Crystal record: In2SiGeO7 (Imma)

This crystal was built from In2Ge2O7 (Fd-3m) by replacing 50% of the Ge by Si in an ordered pattern.

Method
PBE: plane-wave DFT, gave the structure
r2SCAN0: hybrid DFT, at the PBE geometry
SevenNet-0+D3(BJ): machine-learned potential, relaxed for itself
r2SCAN: meta-GGA DFT, relaxed for itself

Computing times, on virtual CPUs of a shared Intel Xeon (Granite Rapids) server
Method | k-points | One run
PBE | 4×4×4 | 1.7 min on 1 CPU
r2SCAN | 4×4×4 | 1.7 min on 4 CPUs
r2SCAN0 | 2×2×2 | 69 s on 4 CPUs
SevenNet-0+D3(BJ) | n/a | 1.3 s on 1 CPU
One run is the wall time to compute the 22-atom cell from scratch, at fixed geometry with those k-points, plus any analysis of its bands, orbitals and charges, which differs between methods.

In PBE, the valence edge lies off the points of symmetry and was only roughly located, which at times puts the hole mass 10% or more off.

Properties
Property | PBE | r2SCAN0 | SevenNet-0+D3(BJ) | r2SCAN
Band gap (eV) | 1.35 | 4.09 | n/a | 2.27
Formation energy (eV/atom) | −1.835 | n/a | −2.006 | −2.124
Volume per atom (Å³) | 10.41 | n/a | 10.26 | 10.02
Bulk modulus (GPa) | 206 | n/a | 218 | n/a
Harmonic-mean electron mass (m_e) | 0.217 | n/a | n/a | 0.266
Harmonic-mean hole mass (m_e) | 4.46 | n/a | n/a | 4.38
Shear modulus (GPa) | 81 | n/a | 82 | n/a
Debye temperature from elasticity (K) | 544 | n/a | 545 | n/a

In PBE the gap is indirect; the valence edge is mainly O p; the conduction edge is mainly In s and O s.

Stability
At 0 K, PBE finds it unstable, with imaginary vibration at the zone centre (down to 47i cm⁻¹).

Structure
Orthorhombic, Imma (No. 74), with a = 6.750 Å, b = 6.967 Å, c = 9.738 Å
O 4e (0, 1/4, 0.379), 16j (0.210, 0.558, 0.125), 4e (0, 1/4, 0.693), 4e (0, 1/4, 0.087)
Si 4d (1/4, 1/4, 3/4)
Ge 4a (0, 0, 0)
In 4c (1/4, 1/4, 1/4), 4b (0, 0, 1/2)

In has 8 O at 2.10 to 2.56 Å; Si has 6 O at 1.78 to 1.83 Å; Ge has 6 O at 1.91 to 1.94 Å.